Computed properties of Sc2TiSnO7 (Cm)

Sc2TiSnO7 was modelled from Sc2Ge2O7 (C2/m) by replacing 50% of the Ge by Sn in an ordered pattern, then replacing Ge by Ti.

We optimised the atoms and lattice with plane-wave r2SCAN in our DFT code, keeping the symmetry. We then ran the hybrid HSE06 (VASP) on the result. For comparison we relaxed it with PBEsol (our DFT code).

Computing times, on virtual CPUs of a shared AMD EPYC server
Method | k-points | One run
r2SCAN (our DFT code) | 5×5×5 | 64 s on 1 CPU
PBEsol (our DFT code) | 5×5×5 | 44 s on 1 CPU
r2SCAN (our DFT code, second run) | 5×5×5 | 51 s on 1 CPU
HSE06 (VASP) | 3×3×3 | not given
RS-DDH (our DFT code) | 3×3×3 | 55 s on 1 CPU
HSE06+BSE (VASP) | 4×4×4 | not given
One run is the wall time to compute the 11-atom cell from scratch, at fixed geometry with those k-points, plus any analysis of its bands, orbitals and charges, which differs between methods. One run of RS-DDH (our DFT code) leaves out the run for its permittivity. The time of a method with +BSE in its name includes its semilocal bands and screening, but not the run whose gap it borrows.

data_Sc2TiSnO7
_symmetry_space_group_name_H-M 'Cm'
_symmetry_Int_Tables_number 8
_cell_length_a 6.464
_cell_length_b 9.008
_cell_length_c 5.288
_cell_angle_alpha 90
_cell_angle_beta 100.75
_cell_angle_gamma 90
loop_
_atom_site_label
_atom_site_fract_x
_atom_site_fract_y
_atom_site_fract_z
O1 0.9884 0 0.4993
O2 0.4342 0 0.7473
O3 0.5619 0 0.2769
O4 0.2321 0.1825 0.1904
O5 0.272 0.3288 0.7998
Sc1 0.4986 0.1894 0.9963
Sn1 0.2603 0 0.3943
Ti1 0.7498 0 0.6089

Sc has 6 O at 2.02 to 2.25 Å; Ti has 5 O at 1.75 to 2.29 Å; Sn has 5 O at 1.94 to 2.15 Å.

Band gap (eV): r2SCAN gives 4.69, HSE06 gives 5.93, PBEsol gives 4.13
Formation energy (eV/atom): r2SCAN gives −3.094, PBEsol gives −2.902
Volume per atom (Å³): r2SCAN gives 13.75, PBEsol gives 13.66
Mean static permittivity: r2SCAN gives 11.6, PBEsol gives 12.3
Bulk modulus (GPa): PBEsol gives 128
Mean electronic permittivity: r2SCAN gives 3.88, PBEsol gives 4.22

In r2SCAN the gap is indirect; the valence edge is mainly O p. Excitons were added by the Bethe-Salpeter equation (HSE06+BSE, in VASP), on PBEsol bands moved rigidly to the gap of HSE06. In tests, such excitons' binding energies lay up to 35% above those of published calculations. The ions are held still. In a polar crystal their screening weakens the real binding, at times severalfold if it is well under 1 eV. The equation's k-mesh and limited bands can put its refractive index 5% off, or 10% near the absorption edge. HSE06's gap is often 1 to 3 eV too narrow in a wide-gap crystal, and about 1 eV in a thin film, which puts the excitons too low by as much, and an index up to 15% too high. In HSE06+BSE, the lowest direct exciton's binding energy is 1.48 eV, the lowest bright exciton's energy is 4.60 eV and the mean refractive index at 589 nm is 2.10. The binding energy counts from the smallest direct gap, and that exciton is dark or weak.

At 0 K, r2SCAN finds no imaginary vibration at the zone centre.